Relaxed structures: Co3InSn2

In Co3InSn2, every Co atom was replaced by Mn, Pd or Au. Each began in the structure of Co3InSn2, and the atoms and the lattice relaxed within its symmetry.

Co3InSn2 (P4mm), spin-polarized, unstable to distortion according to a learned potential, relaxed in r2SCAN+rVV10 (VASP):
{"group": "P4mm", "cell": {"a": 3.065, "c": 10.803}, "sites": [["Co", "1a", 0, 0, 0.6083], ["Co", "1b", 0.5, 0.5, 0.2028], ["Co", "1b", 0.5, 0.5, 0.5082], ["In", "1a", 0, 0, 0.3501], ["Sn", "1a", 0, 0, 0.055], ["Sn", "1b", 0.5, 0.5, 0.7756]]}

Co3InSn2 (P4mm), spin-polarized, unstable to distortion according to a learned potential, relaxed in rev-vdW-DF2 (VASP):
{"group": "P4mm", "cell": {"a": 3.075, "c": 10.705}, "sites": [["Co", "1a", 0, 0, 0.6106], ["Co", "1b", 0.5, 0.5, 0.202], ["Co", "1b", 0.5, 0.5, 0.5105], ["In", "1a", 0, 0, 0.3514], ["Sn", "1a", 0, 0, 0.0498], ["Sn", "1b", 0.5, 0.5, 0.7756]]}

Pd3InSn2 (P4mm), unstable to distortion according to a learned potential, relaxed in rev-vdW-DF2 (VASP):
{"group": "P4mm", "cell": {"a": 3.581, "c": 8.869}, "sites": [["In", "1a", 0, 0, 0.3654], ["Pd", "1a", 0, 0, 0.6821], ["Pd", "1b", 0.5, 0.5, 0.1549], ["Pd", "1b", 0.5, 0.5, 0.4869], ["Sn", "1a", 0, 0, 0.0198], ["Sn", "1b", 0.5, 0.5, 0.7909]]}

Au3InSn2 (P4mm), relaxed in rev-vdW-DF2 (VASP):
{"group": "P4mm", "cell": {"a": 3.558, "c": 10.439}, "sites": [["Au", "1a", 0, 0, 0.6412], ["Au", "1b", 0.5, 0.5, 0.1927], ["Au", "1b", 0.5, 0.5, 0.4944], ["In", "1a", 0, 0, 0.3512], ["Sn", "1a", 0, 0, 0.0351], ["Sn", "1b", 0.5, 0.5, 0.7854]]}

Au3InSn2 (P4mm), held on the lattice of Co3InSn2, relaxed in r2SCAN+rVV10 (VASP):
{"group": "P4mm", "cell": {"a": 3.065, "c": 10.803}, "sites": [["Au", "1a", 0, 0, 0.6536], ["Au", "1b", 0.5, 0.5, 0.1828], ["Au", "1b", 0.5, 0.5, 0.4947], ["In", "1a", 0, 0, 0.3422], ["Sn", "1a", 0, 0, 0.0151], ["Sn", "1b", 0.5, 0.5, 0.8116]]}

Au3InSn2 (P4mm), held on the lattice of Co3InSn2, relaxed in rev-vdW-DF2 (VASP):
{"group": "P4mm", "cell": {"a": 3.075, "c": 10.706}, "sites": [["Au", "1a", 0, 0, 0.6536], ["Au", "1b", 0.5, 0.5, 0.1826], ["Au", "1b", 0.5, 0.5, 0.495], ["In", "1a", 0, 0, 0.3422], ["Sn", "1a", 0, 0, 0.0145], ["Sn", "1b", 0.5, 0.5, 0.8121]]}
